Relaxed structures: GaSe

Sheets with different numbers of (0001) layers were taken from layered GaSe, stacked as in the bulk. Each sheet stands free in vacuum, and its atoms and in-plane lattice relaxed.

A sheet of GaSe (R3m), 3 layers, relaxed in PBE+D3(BJ) (VASP):
12
Lattice="3.7719 0 0 -1.886 3.2666 0 0 0 33.6889" pbc="T T F"
Se 0 2.178 6.501
Ga 0 0 7.685
Ga 0 0 10.13
Se 0 2.178 11.311
Se 0 0 14.441
Ga 1.886 1.089 15.62
Ga 1.886 1.089 18.064
Se 0 0 19.244
Se 1.886 1.089 22.379
Ga 0 2.178 23.559
Ga 0 2.178 26.005
Se 1.886 1.089 27.188
